Relaxed structures: BaOsCoO6

One point defect at a time was put into BaOsCoO6: Co interstitial; Ba interstitial; H interstitial. The perfect cell has 27 atoms. Its lattice was held, and the atoms relaxed.

BaOsCoO6 (P312), spin-polarized, relaxed in r2SCAN+rVV10:
{"group": "P312", "cell": {"a": 5.074, "c": 5.594}, "sites": [["Ba", "1a", 0, 0, 0], ["Co", "1d", "1/3", "2/3", 0.5], ["O", "6l", 0.0025, 0.397, 0.688], ["Os", "1f", "2/3", "1/3", 0.5]]}

A neutral Co interstitial in BaOsCoO6 (P312), 27-atom cell, spin-polarized, relaxed in r2SCAN:
{"group": "R32", "cell": {"a": 8.807, "c": 16.936}, "sites": [["Ba", "3a", 0, 0, 0], ["Ba", "6c", 0, 0, 0.3194], ["Co", "3b", 0, 0, 0.5], ["Co", "9e", 0, 0.3228, 0.5], ["O", "18f", 0.0632, 0.5186, 0.4356], ["O", "18f", 0.0811, 0.5441, 0.7784], ["O", "18f", 0.1074, 0.2168, 0.4421], ["Os", "9e", 0, 0.6534, 0.5]]}

A neutral Co interstitial in BaOsCoO6 (P312), 27-atom cell, spin-polarized, relaxed in PBEsol:
{"group": "R32", "cell": {"a": 8.808, "c": 16.666}, "sites": [["Ba", "3b", 0, 0, 0.5], ["Ba", "6c", 0, 0, 0.1827], ["Co", "3a", 0, 0, 0], ["Co", "9d", 0, 0.3236, 0], ["O", "18f", 0.0599, 0.5153, 0.9346], ["O", "18f", 0.0845, 0.5443, 0.2797], ["O", "18f", 0.1065, 0.2148, 0.9418], ["Os", "9d", 0, 0.6539, 0]]}

A neutral Co interstitial in BaOsCoO6 (P312), 27-atom cell, spin-polarized, relaxed in r2SCAN+rVV10:
{"group": "R32", "cell": {"a": 8.788, "c": 16.783}, "sites": [["Ba", "3b", 0, 0, 0.5], ["Ba", "6c", 0, 0, 0.1814], ["Co", "3a", 0, 0, 0], ["Co", "9d", 0, 0.3229, 0], ["O", "18f", 0.0616, 0.5175, 0.9348], ["O", "18f", 0.0817, 0.544, 0.2782], ["O", "18f", 0.1074, 0.2168, 0.9416], ["Os", "9d", 0, 0.6534, 0]]}

A neutral Ba interstitial in BaOsCoO6 (P312), 27-atom cell, spin-polarized, relaxed in r2SCAN:
{"group": "R32", "cell": {"a": 8.807, "c": 16.936}, "sites": [["Ba", "3a", 0, 0, 0], ["Ba", "9d", 0, 0.3977, 0], ["Co", "9e", 0, 0.6688, 0.5], ["O", "18f", 0.0331, 0.8467, 0.4333], ["O", "18f", 0.0666, 0.8539, 0.756], ["O", "18f", 0.097, 0.8909, 0.122], ["Os", "3b", 0, 0, 0.5], ["Os", "6c", 0, 0, 0.1879]]}

A neutral Ba interstitial in BaOsCoO6 (P312), 27-atom cell, spin-polarized, relaxed in PBEsol (doubtful):
{"group": "R32", "cell": {"a": 8.808, "c": 16.666}, "sites": [["Ba", "3b", 0, 0, 0.5], ["Ba", "9e", 0, 0.398, 0.5], ["Co", "9d", 0, 0.6688, 0], ["O", "18f", 0.0311, 0.846, 0.9319], ["O", "18f", 0.0623, 0.8509, 0.2557], ["O", "18f", 0.0952, 0.8874, 0.6215], ["Os", "3a", 0, 0, 0], ["Os", "6c", 0, 0, 0.3128]]}

A neutral Ba interstitial in BaOsCoO6 (P312), 27-atom cell, spin-polarized, relaxed in r2SCAN+rVV10:
{"group": "R32", "cell": {"a": 8.788, "c": 16.783}, "sites": [["Ba", "3b", 0, 0, 0.5], ["Ba", "9e", 0, 0.3959, 0.5], ["Co", "9d", 0, 0.6688, 0], ["O", "18f", 0.0309, 0.8457, 0.9324], ["O", "18f", 0.066, 0.8521, 0.2549], ["O", "18f", 0.0997, 0.8927, 0.6227], ["Os", "3a", 0, 0, 0], ["Os", "6c", 0, 0, 0.3109]]}

A neutral H interstitial in BaOsCoO6 (P312), 27-atom cell, spin-polarized, relaxed in r2SCAN:
28
Lattice="-5.0847 0 -5.6454 2.5423 4.4035 -5.6454 2.5423 -4.4035 -5.6454" pbc="T T T"
O 2.063 0.024 -13.104
O -0.846 1.687 -13.125
O -0.937 -1.795 -13.049
Ba -0.082 0.009 -11.359
H 2.705 -0.189 -10.379
O -1.436 -2.616 -9.585
O 3.302 -0.078 -9.626
O -1.969 -0.004 -9.571
O 1.122 -1.694 -9.548
O 1.02 1.691 -9.546
O -1.484 2.677 -9.54
Os 0.091 -2.913 -8.513
Co -2.459 -1.48 -8.512
Co 2.63 -1.493 -8.467
Os -2.454 1.453 -8.488
Co 0.048 2.965 -8.505
Os 2.558 1.56 -8.449
O -0.921 -1.713 -7.482
O -0.902 1.749 -7.45
O 1.609 -2.629 -7.421
O -2.922 -0.039 -7.43
O 2.157 0.034 -7.436
O 1.618 2.806 -7.448
Ba 0.1 -0.03 -5.687
Ba -4.773 0.078 -5.713
O 1.071 -1.745 -3.904
O -1.945 0.011 -3.928
O 1.037 1.674 -3.841

A neutral H interstitial in BaOsCoO6 (P312), 27-atom cell, spin-polarized, relaxed in PBEsol:
28
Lattice="-5.0855 0 -5.5552 2.5428 4.4042 -5.5552 2.5428 -4.4042 -5.5552" pbc="T T T"
O 2.063 0.014 -12.874
O -0.836 1.685 -12.922
O -0.944 -1.787 -12.828
Ba -0.086 0.002 -11.174
H 2.689 -0.204 -10.251
O 3.295 -0.078 -9.49
O -1.438 -2.61 -9.445
O 1.13 -1.681 -9.399
O -1.966 -0.015 -9.427
O 1.015 1.7 -9.397
O -1.474 2.688 -9.392
Os 0.094 -2.914 -8.372
Co -2.458 -1.48 -8.377
Os -2.453 1.454 -8.35
Co 0.05 2.967 -8.363
Co 2.629 -1.495 -8.327
Os 2.561 1.55 -8.323
O 1.618 -2.622 -7.287
O -0.93 -1.705 -7.349
O -2.929 -0.05 -7.301
O 2.157 0.031 -7.308
O -0.891 1.75 -7.318
O 1.617 2.804 -7.323
Ba 0.093 -0.023 -5.594
Ba -4.772 0.08 -5.619
O 1.074 -1.741 -3.854
O -1.939 0.001 -3.869
O 1.03 1.678 -3.787

A neutral H interstitial in BaOsCoO6 (P312), 27-atom cell, spin-polarized, relaxed in r2SCAN+rVV10:
28
Lattice="-5.0737 0 -5.5942 2.5368 4.3939 -5.5942 2.5368 -4.3939 -5.5942" pbc="T T T"
O 2.058 0.023 -12.972
O -0.842 1.683 -13.001
O -0.938 -1.795 -12.917
Ba -0.076 0.005 -11.252
H 2.708 -0.193 -10.309
O -1.429 -2.603 -9.511
O 1.123 -1.688 -9.469
O 3.294 -0.08 -9.545
O -1.972 -0.005 -9.497
O 1.017 1.691 -9.469
O -1.48 2.671 -9.462
Os 0.091 -2.906 -8.434
Co -2.454 -1.477 -8.437
Co 2.624 -1.488 -8.386
Os -2.45 1.449 -8.41
Os 2.552 1.555 -8.373
Co 0.047 2.959 -8.427
O -0.923 -1.708 -7.404
O -2.912 -0.043 -7.353
O 2.152 0.033 -7.357
O -0.899 1.747 -7.372
O 1.614 2.802 -7.37
O 1.604 -2.619 -7.339
Ba -4.763 0.079 -5.661
Ba 0.1 -0.03 -5.635
O 1.071 -1.744 -3.882
O -1.943 0.01 -3.901
O 1.031 1.672 -3.812
